Computed properties of In3Al3As2Sb4 (P3m1)

The starting structure is that of InSb (F-43m), with 1/3 of the Sb replaced by As and 1/2 of the In replaced by Al in one ordered arrangement.

Method
We optimised the atoms and lattice with plane-wave r2SCAN in VASP, keeping the symmetry. We then ran the hybrid HSE06 (VASP) on the result. For comparison we relaxed it with PBEsol (VASP) and the machine-learned potential PET-MAD-S 1.6.

Computing times, on virtual CPUs of a shared Intel Xeon server
Method | k-points | One run
r2SCAN (VASP) | 8×8×2 | 4.3 min on 4 CPUs
PBEsol (VASP) | 8×8×2 | 4.2 min on 2 CPUs
HSE06 (VASP) | 4×4×1 | 4.2 min on 6 CPUs
PET-MAD-S 1.6 | n/a | under 1 s on 1 CPU
One run is the wall time to compute the 12-atom cell from scratch, at fixed geometry with those k-points, plus any analysis of its bands, orbitals and charges, which differs between methods.

Properties
Property | Method and value
Band gap (eV) | r2SCAN gives 0.06, HSE06 gives 0.40, PBEsol gives 0.00
Formation energy (eV/atom) | r2SCAN gives −0.307, PBEsol gives −0.141, PET-MAD-S 1.6 gives −0.304
Volume per atom (Å³) | r2SCAN gives 30.03, PBEsol gives 29.74, PET-MAD-S 1.6 gives 29.95
Bulk modulus (GPa) | PET-MAD-S 1.6 gives 50

The r2SCAN gap is so narrow that the bands may be crossed or inverted.

Stability
At 0 K, PET-MAD-S 1.6 finds no imaginary vibration in a supercell of 48 atoms.

Structure
The crystal is trigonal (P3m1). Its primitive cell in fractional coordinates:
a, b, c = 4.399, 4.399, 21.503 Å; α, β, γ = 90°, 90°, 120°
Al 0 0 0.0023
Al 0.6667 0.3333 0.1678
Al 0.6667 0.3333 0.6758
As 0.6667 0.3333 0.282
As 0.6667 0.3333 0.7899
In 0.3333 0.6667 0.3216
In 0 0 0.5039
In 0.3333 0.6667 0.8297
Sb 0 0 0.1268
Sb 0.3333 0.6667 0.4531
Sb 0 0 0.6352
Sb 0.3333 0.6667 0.9617